Relaxed structures: Pt2SiGe

A uniaxial stress strained Pt2SiGe along [100]. Positive strain is tensile. Indices refer to the conventional cell of the ordered crystal (Pmc21). The atoms and the rest of the lattice relaxed, so that the only stress is the imposed one.

Pt2SiGe (Pmc21), -0.75% uniaxial strain along [100], relaxed in PBE (GPAW):
{"group": "Pmc2_1", "cell": {"a": 3.657, "b": 6.131, "c": 5.757}, "sites": [["Ge", "2b", 0.5, 0.1633, 0.8172], ["Pt", "2a", 0, 0.067, 0.4931], ["Pt", "2b", 0.5, 0.4521, 0.5053], ["Si", "2a", 0, 0.3341, 0.1844]]}

Pt2SiGe (Pmc21), +0.75% uniaxial strain along [100], relaxed in PBE (GPAW):
{"group": "Pmc2_1", "cell": {"a": 3.712, "b": 6.094, "c": 5.728}, "sites": [["Ge", "2b", 0.5, 0.1605, 0.8175], ["Pt", "2a", 0, 0.0676, 0.4929], ["Pt", "2b", 0.5, 0.4522, 0.5058], ["Si", "2a", 0, 0.3366, 0.1838]]}

Pt2SiGe (Pmc21), +1.5% uniaxial strain along [100], relaxed in PBE (GPAW):
{"group": "Pmc2_1", "cell": {"a": 3.74, "b": 6.078, "c": 5.713}, "sites": [["Ge", "2b", 0.5, 0.159, 0.8176], ["Pt", "2a", 0, 0.0678, 0.4928], ["Pt", "2b", 0.5, 0.4524, 0.506], ["Si", "2a", 0, 0.3379, 0.1836]]}

Pt2SiGe (Pmc21), +1.5% uniaxial strain along [100], other dimensions held, relaxed in PBE (GPAW):
{"group": "Pmc2_1", "cell": {"a": 3.74, "b": 6.113, "c": 5.741}, "sites": [["Ge", "2b", 0.5, 0.1596, 0.8167], ["Pt", "2a", 0, 0.0678, 0.4913], ["Pt", "2b", 0.5, 0.4534, 0.5076], ["Si", "2a", 0, 0.3375, 0.1844]]}
